Relaxed structures: Co5Si

Films of Co5Si were cut with (110) or (101) faces. Each has the bulk's composition, and bare surfaces. The in-plane lattice was held at the bulk's, and all atoms relaxed.

Co5Si (P4/mmm), spin-polarized, relaxed in r2SCAN:
{"group": "P4/mmm", "cell": {"a": 2.652, "c": 9.119}, "sites": [["Co", "1a", 0, 0, 0], ["Co", "2g", 0, 0, 0.3492], ["Co", "2h", 0.5, 0.5, 0.1732], ["Si", "1d", 0.5, 0.5, 0.5]]}

The (110) surface of Co5Si (P4/mmm), 9.1 Å film, spin-polarized, relaxed in PBEsol:
30
Lattice="9.4618 0 0 0 3.6314 0 0 0 20.2627" pbc="T T F"
Si 4.731 0 6.219
Co 3.338 1.816 6.494
Co 6.124 1.816 6.494
Co 1.615 0 6.669
Co 7.847 0 6.669
Co 0 1.816 6.703
Si 4.731 1.816 8.244
Co 3.348 0 8.281
Co 6.114 0 8.281
Co 1.69 1.816 8.321
Co 7.772 1.816 8.321
Co 0 0 8.398
Co 1.688 0 10.131
Si 4.731 0 10.131
Co 7.773 0 10.131
Co 0 1.816 10.131
Co 3.357 1.816 10.131
Co 6.105 1.816 10.131
Co 0 0 11.864
Co 1.69 1.816 11.942
Co 7.772 1.816 11.942
Co 3.348 0 11.982
Co 6.114 0 11.982
Si 4.731 1.816 12.019
Co 1.615 0 13.594
Co 7.847 0 13.594
Co 0 1.816 13.559
Co 3.338 1.816 13.768
Co 6.124 1.816 13.768
Si 4.731 0 14.044

The (110) surface of Co5Si (P4/mmm), 9.1 Å film, spin-polarized, relaxed in r2SCAN:
30
Lattice="9.1222 0 0 0 3.7501 0 0 0 20.2627" pbc="T T F"
Si 4.561 0 6.227
Co 3.167 1.875 6.377
Co 5.955 1.875 6.377
Co 1.564 0 6.51
Co 7.558 0 6.51
Co 0 1.875 6.532
Co 3.22 0 8.246
Co 5.902 0 8.246
Co 1.631 1.875 8.248
Si 4.561 1.875 8.209
Co 7.491 1.875 8.248
Co 0 0 8.316
Co 1.619 0 10.131
Si 4.561 0 10.131
Co 7.503 0 10.131
Co 0 1.875 10.131
Co 3.197 1.875 10.131
Co 5.925 1.875 10.131
Co 0 0 11.947
Co 3.22 0 12.017
Co 5.902 0 12.017
Co 1.631 1.875 12.015
Co 7.491 1.875 12.015
Si 4.561 1.875 12.053
Co 0 1.875 13.731
Co 1.564 0 13.753
Co 7.558 0 13.753
Co 3.167 1.875 13.886
Co 5.955 1.875 13.886
Si 4.561 0 14.035

The (101) surface of Co5Si (P4/mmm), 9.9 Å film, spin-polarized, relaxed in PBEsol:
24
Lattice="9.804 0 0 0 2.5678 0 0 0 22.162" pbc="T T F"
Co 6.278 0 6.612
Co 1.083 1.284 6.76
Si 4.456 1.284 7.04
Co 9.054 0 7.515
Co 2.735 0 7.915
Co 7.197 1.284 8.337
Co 5.217 0 8.933
Co 0.682 1.284 9.03
Si 3.46 1.284 9.709
Co 8.552 0 9.904
Co 6.51 1.284 10.607
Co 1.897 0 10.796
Co 4.544 0 11.366
Co 9.736 1.284 11.555
Co 7.693 0 12.258
Si 2.981 1.284 12.453
Co 5.759 1.284 13.132
Co 1.224 0 13.229
Co 9.049 1.284 13.825
Co 3.707 0 14.247
Co 7.191 0 14.647
Si 1.986 1.284 15.122
Co 5.358 1.284 15.402
Co 0.164 0 15.55

The (101) surface of Co5Si (P4/mmm), 9.9 Å film, spin-polarized, relaxed in r2SCAN:
24
Lattice="9.4983 0 0 0 2.6517 0 0 0 22.162" pbc="T T F"
Co 6.201 0 6.492
Co 1.214 1.326 6.646
Si 4.38 1.326 7.112
Co 8.839 0 7.262
Co 2.662 0 8.029
Co 7.099 1.326 8.227
Co 5.168 0 8.945
Co 0.618 1.326 8.865
Si 3.486 1.326 9.792
Co 8.325 0 9.873
Co 6.366 1.326 10.58
Co 1.778 0 10.658
Co 4.462 0 11.504
Co 9.373 1.326 11.582
Co 7.413 0 12.289
Si 2.755 1.326 12.37
Co 1.072 0 13.217
Co 5.622 1.326 13.297
Co 8.64 1.326 13.935
Co 3.578 0 14.133
Co 6.9 0 14.9
Si 1.86 1.326 15.05
Co 5.027 1.326 15.516
Co 0.039 0 15.67
